Relaxed structures: MgPtPd4

One point defect at a time was put into MgPtPd4: Pd vacancy (site 1 of 2); B interstitial. The perfect cell has 36 atoms. Its lattice was held, and the atoms relaxed.

MgPtPd4 (Cmmm), relaxed in PBEsol:
{"group": "Cmmm", "cell": {"a": 3.9, "b": 11.626, "c": 3.905}, "sites": [["Mg", "2a", 0, 0, 0], ["Pd", "4i", 0, 0.3347, 0], ["Pd", "4j", 0, 0.1672, 0.5], ["Pt", "2c", 0, 0.5, 0.5]]}

A neutral Pd vacancy (site 1 of 2) in MgPtPd4 (Cmmm), 36-atom cell, relaxed in r2SCAN:
{"group": "Amm2", "cell": {"a": 7.873, "b": 11.762, "c": 11.708}, "sites": [["Mg", "2a", 0, 0, 0.3334], ["Mg", "2b", 0.5, 0, 0.3357], ["Mg", "4d", 0, 0.1608, 0.8285], ["Mg", "4e", 0.5, 0.1667, 0.8337], ["Pd", "2a", 0, 0, 0.9967], ["Pd", "2b", 0.5, 0, 0.0008], ["Pd", "2b", 0.5, 0, 0.6676], ["Pd", "4c", 0.2466, 0, 0.5014], ["Pd", "4c", 0.2495, 0, 0.168], ["Pd", "4d", 0, 0.1665, 0.4989], ["Pd", "4d", 0, 0.1675, 0.1682], ["Pd", "4e", 0.5, 0.1666, 0.4986], ["Pd", "4e", 0.5, 0.1673, 0.1699], ["Pd", "8f", 0.2478, 0.164, 0.6663], ["Pd", "8f", 0.2493, 0.1662, 0.0002], ["Pt", "4c", 0.2516, 0, 0.8314], ["Pt", "8f", 0.2482, 0.1682, 0.3336]]}

A neutral Pd vacancy (site 1 of 2) in MgPtPd4 (Cmmm), 36-atom cell, relaxed in PBEsol:
{"group": "Amm2", "cell": {"a": 7.81, "b": 11.701, "c": 11.626}, "sites": [["Mg", "2a", 0, 0, 0.3336], ["Mg", "2b", 0.5, 0, 0.3359], ["Mg", "4d", 0, 0.1609, 0.8282], ["Mg", "4e", 0.5, 0.1671, 0.8337], ["Pd", "2a", 0, 0, 0.9973], ["Pd", "2b", 0.5, 0, 0.0009], ["Pd", "2b", 0.5, 0, 0.667], ["Pd", "4c", 0.2465, 0, 0.5022], ["Pd", "4c", 0.2497, 0, 0.1674], ["Pd", "4d", 0, 0.1663, 0.4999], ["Pd", "4d", 0, 0.1674, 0.1675], ["Pd", "4e", 0.5, 0.1666, 0.4993], ["Pd", "4e", 0.5, 0.1669, 0.169], ["Pd", "8f", 0.2487, 0.1646, 0.6658], ["Pd", "8f", 0.249, 0.1664, 0.0004], ["Pt", "4c", 0.2521, 0, 0.8314], ["Pt", "8f", 0.2481, 0.168, 0.3337]]}

A neutral B interstitial in MgPtPd4 (Cmmm), 36-atom cell, relaxed in r2SCAN:
{"group": "Amm2", "cell": {"a": 7.873, "b": 11.762, "c": 11.708}, "sites": [["B", "2a", 0, 0, 0.6688], ["Mg", "4c", 0.252, 0, 0.3323], ["Mg", "8f", 0.2517, 0.166, 0.8337], ["Pd", "2a", 0, 0, 0.1679], ["Pd", "2a", 0, 0, 0.4933], ["Pd", "2b", 0.5, 0, 0.1684], ["Pd", "2b", 0.5, 0, 0.4964], ["Pd", "4c", 0.2512, 0, 0.0013], ["Pd", "4c", 0.2615, 0, 0.6654], ["Pd", "4d", 0, 0.1669, 0.0006], ["Pd", "4d", 0, 0.1738, 0.6657], ["Pd", "4e", 0.5, 0.1654, 0.0012], ["Pd", "4e", 0.5, 0.1689, 0.6657], ["Pd", "8f", 0.2512, 0.1653, 0.1692], ["Pd", "8f", 0.2522, 0.169, 0.4966], ["Pt", "2a", 0, 0, 0.8413], ["Pt", "2b", 0.5, 0, 0.8351], ["Pt", "4d", 0, 0.1667, 0.3339], ["Pt", "4e", 0.5, 0.1679, 0.3333]]}

A neutral B interstitial in MgPtPd4 (Cmmm), 36-atom cell, relaxed in PBEsol:
{"group": "Amm2", "cell": {"a": 7.81, "b": 11.701, "c": 11.626}, "sites": [["B", "2a", 0, 0, 0.6687], ["Mg", "4c", 0.2519, 0, 0.3323], ["Mg", "8f", 0.2514, 0.1661, 0.8336], ["Pd", "2a", 0, 0, 0.1671], ["Pd", "2a", 0, 0, 0.493], ["Pd", "2b", 0.5, 0, 0.1679], ["Pd", "2b", 0.5, 0, 0.4967], ["Pd", "4c", 0.2516, 0, 0.0018], ["Pd", "4c", 0.2623, 0, 0.6652], ["Pd", "4d", 0, 0.1671, 0.001], ["Pd", "4d", 0, 0.174, 0.6655], ["Pd", "4e", 0.5, 0.1656, 0.0014], ["Pd", "4e", 0.5, 0.169, 0.6654], ["Pd", "8f", 0.2513, 0.1653, 0.1685], ["Pd", "8f", 0.2522, 0.1688, 0.4974], ["Pt", "2a", 0, 0, 0.8421], ["Pt", "2b", 0.5, 0, 0.8354], ["Pt", "4d", 0, 0.1667, 0.3338], ["Pt", "4e", 0.5, 0.1678, 0.3333]]}
